Relaxed structures: In2Ga4As3Sb3

In In2Ga4As3Sb3, every As atom was replaced by N or P. Each began in the structure of In2Ga4As3Sb3, and the atoms and the lattice relaxed within its symmetry.

In2Ga4As3Sb3 (P3m1), relaxed in r2SCAN+SOC:
{"group": "P3m1", "cell": {"a": 4.281, "c": 20.955}, "sites": [["As", "1b", "1/3", "2/3", 0.3873], ["As", "1b", "1/3", "2/3", 0.8782], ["As", "1c", "2/3", "1/3", 0.5386], ["Ga", "1b", "1/3", "2/3", 0.5047], ["Ga", "1b", "1/3", "2/3", 0.995], ["Ga", "1c", "2/3", "1/3", 0.165], ["Ga", "1c", "2/3", "1/3", 0.6558], ["In", "1a", 0, 0, 0.344], ["In", "1a", 0, 0, 0.8345], ["Sb", "1a", 0, 0, 0.2087], ["Sb", "1a", 0, 0, 0.6996], ["Sb", "1c", "2/3", "1/3", 0.0386]]}

In2Ga4As3Sb3 (P3m1), relaxed in r2SCANh:
{"group": "P3m1", "cell": {"a": 4.265, "c": 20.892}, "sites": [["As", "1b", "1/3", "2/3", 0.3865], ["As", "1b", "1/3", "2/3", 0.8784], ["As", "1c", "2/3", "1/3", 0.5391], ["Ga", "1b", "1/3", "2/3", 0.5036], ["Ga", "1b", "1/3", "2/3", 0.9956], ["Ga", "1c", "2/3", "1/3", 0.1649], ["Ga", "1c", "2/3", "1/3", 0.6567], ["In", "1a", 0, 0, 0.3432], ["In", "1a", 0, 0, 0.8351], ["Sb", "1a", 0, 0, 0.2082], ["Sb", "1a", 0, 0, 0.7], ["Sb", "1c", "2/3", "1/3", 0.0386]]}

In2Ga4N3Sb3 (P3m1), unstable to distortion according to a learned potential, relaxed in PBEsol:
{"group": "P3m1", "cell": {"a": 3.836, "c": 19.458}, "sites": [["Ga", "1b", "1/3", "2/3", 0.5048], ["Ga", "1b", "1/3", "2/3", 0.9692], ["Ga", "1c", "2/3", "1/3", 0.1672], ["Ga", "1c", "2/3", "1/3", 0.6271], ["In", "1a", 0, 0, 0.3778], ["In", "1a", 0, 0, 0.8411], ["N", "1b", "1/3", "2/3", 0.4054], ["N", "1b", "1/3", "2/3", 0.8705], ["N", "1c", "2/3", "1/3", 0.5287], ["Sb", "1a", 0, 0, 0.23], ["Sb", "1a", 0, 0, 0.6943], ["Sb", "1c", "2/3", "1/3", 0.0339]]}

In2Ga4N3Sb3 (P3m1), unstable to distortion according to a learned potential, relaxed in r2SCAN+SOC:
{"group": "P3m1", "cell": {"a": 3.87, "c": 19.362}, "sites": [["Ga", "1b", "1/3", "2/3", 0.5045], ["Ga", "1b", "1/3", "2/3", 0.9703], ["Ga", "1c", "2/3", "1/3", 0.1677], ["Ga", "1c", "2/3", "1/3", 0.6284], ["In", "1a", 0, 0, 0.377], ["In", "1a", 0, 0, 0.8409], ["N", "1b", "1/3", "2/3", 0.4052], ["N", "1b", "1/3", "2/3", 0.871], ["N", "1c", "2/3", "1/3", 0.5293], ["Sb", "1a", 0, 0, 0.2287], ["Sb", "1a", 0, 0, 0.6935], ["Sb", "1c", "2/3", "1/3", 0.0335]]}

In2Ga4P3Sb3 (P3m1), relaxed in r2SCAN:
{"group": "P3m1", "cell": {"a": 4.207, "c": 20.588}, "sites": [["Ga", "1b", "1/3", "2/3", 0.505], ["Ga", "1b", "1/3", "2/3", 0.9911], ["Ga", "1c", "2/3", "1/3", 0.1655], ["Ga", "1c", "2/3", "1/3", 0.652], ["In", "1a", 0, 0, 0.3493], ["In", "1a", 0, 0, 0.8355], ["P", "1b", "1/3", "2/3", 0.39], ["P", "1b", "1/3", "2/3", 0.8768], ["P", "1c", "2/3", "1/3", 0.5374], ["Sb", "1a", 0, 0, 0.2116], ["Sb", "1a", 0, 0, 0.6983], ["Sb", "1c", "2/3", "1/3", 0.0374]]}

In2Ga4P3Sb3 (P3m1), relaxed in PBEsol:
{"group": "P3m1", "cell": {"a": 4.19, "c": 20.51}, "sites": [["Ga", "1b", "1/3", "2/3", 0.5054], ["Ga", "1b", "1/3", "2/3", 0.9909], ["Ga", "1c", "2/3", "1/3", 0.1656], ["Ga", "1c", "2/3", "1/3", 0.6518], ["In", "1a", 0, 0, 0.3496], ["In", "1a", 0, 0, 0.8353], ["P", "1b", "1/3", "2/3", 0.39], ["P", "1b", "1/3", "2/3", 0.8764], ["P", "1c", "2/3", "1/3", 0.5371], ["Sb", "1a", 0, 0, 0.212], ["Sb", "1a", 0, 0, 0.6984], ["Sb", "1c", "2/3", "1/3", 0.0375]]}

In2Ga4P3Sb3 (P3m1), relaxed in r2SCAN+SOC:
{"group": "P3m1", "cell": {"a": 4.207, "c": 20.587}, "sites": [["Ga", "1b", "1/3", "2/3", 0.5051], ["Ga", "1b", "1/3", "2/3", 0.991], ["Ga", "1c", "2/3", "1/3", 0.1656], ["Ga", "1c", "2/3", "1/3", 0.6519], ["In", "1a", 0, 0, 0.3494], ["In", "1a", 0, 0, 0.8354], ["P", "1b", "1/3", "2/3", 0.39], ["P", "1b", "1/3", "2/3", 0.8767], ["P", "1c", "2/3", "1/3", 0.5374], ["Sb", "1a", 0, 0, 0.2117], ["Sb", "1a", 0, 0, 0.6983], ["Sb", "1c", "2/3", "1/3", 0.0374]]}

In2Ga4P3Sb3 (P3m1), relaxed in r2SCANh:
{"group": "P3m1", "cell": {"a": 4.195, "c": 20.549}, "sites": [["Ga", "1b", "1/3", "2/3", 0.5041], ["Ga", "1b", "1/3", "2/3", 0.9916], ["Ga", "1c", "2/3", "1/3", 0.1654], ["Ga", "1c", "2/3", "1/3", 0.6528], ["In", "1a", 0, 0, 0.3484], ["In", "1a", 0, 0, 0.836], ["P", "1b", "1/3", "2/3", 0.3894], ["P", "1b", "1/3", "2/3", 0.877], ["P", "1c", "2/3", "1/3", 0.5379], ["Sb", "1a", 0, 0, 0.2112], ["Sb", "1a", 0, 0, 0.6988], ["Sb", "1c", "2/3", "1/3", 0.0373]]}

In2Ga4P3Sb3 (P3m1), held on the lattice of In2Ga4As3Sb3, relaxed in r2SCAN:
{"group": "P3m1", "cell": {"a": 4.281, "c": 20.96}, "sites": [["Ga", "1b", "1/3", "2/3", 0.5047], ["Ga", "1b", "1/3", "2/3", 0.9909], ["Ga", "1c", "2/3", "1/3", 0.1654], ["Ga", "1c", "2/3", "1/3", 0.6521], ["In", "1a", 0, 0, 0.3495], ["In", "1a", 0, 0, 0.8357], ["P", "1b", "1/3", "2/3", 0.3901], ["P", "1b", "1/3", "2/3", 0.877], ["P", "1c", "2/3", "1/3", 0.538], ["Sb", "1a", 0, 0, 0.2113], ["Sb", "1a", 0, 0, 0.6982], ["Sb", "1c", "2/3", "1/3", 0.0371]]}

In2Ga4P3Sb3 (P3m1), held on the lattice of In2Ga4As3Sb3, relaxed in PBEsol:
{"group": "P3m1", "cell": {"a": 4.267, "c": 20.885}, "sites": [["Ga", "1b", "1/3", "2/3", 0.5049], ["Ga", "1b", "1/3", "2/3", 0.9908], ["Ga", "1c", "2/3", "1/3", 0.1656], ["Ga", "1c", "2/3", "1/3", 0.652], ["In", "1a", 0, 0, 0.3496], ["In", "1a", 0, 0, 0.8356], ["P", "1b", "1/3", "2/3", 0.39], ["P", "1b", "1/3", "2/3", 0.8767], ["P", "1c", "2/3", "1/3", 0.5377], ["Sb", "1a", 0, 0, 0.2116], ["Sb", "1a", 0, 0, 0.6983], ["Sb", "1c", "2/3", "1/3", 0.0372]]}

In2Ga4P3Sb3 (P3m1), held on the lattice of In2Ga4As3Sb3, relaxed in r2SCAN+SOC:
{"group": "P3m1", "cell": {"a": 4.281, "c": 20.955}, "sites": [["Ga", "1b", "1/3", "2/3", 0.5047], ["Ga", "1b", "1/3", "2/3", 0.9909], ["Ga", "1c", "2/3", "1/3", 0.1654], ["Ga", "1c", "2/3", "1/3", 0.6521], ["In", "1a", 0, 0, 0.3495], ["In", "1a", 0, 0, 0.8357], ["P", "1b", "1/3", "2/3", 0.3901], ["P", "1b", "1/3", "2/3", 0.877], ["P", "1c", "2/3", "1/3", 0.538], ["Sb", "1a", 0, 0, 0.2113], ["Sb", "1a", 0, 0, 0.6982], ["Sb", "1c", "2/3", "1/3", 0.0371]]}
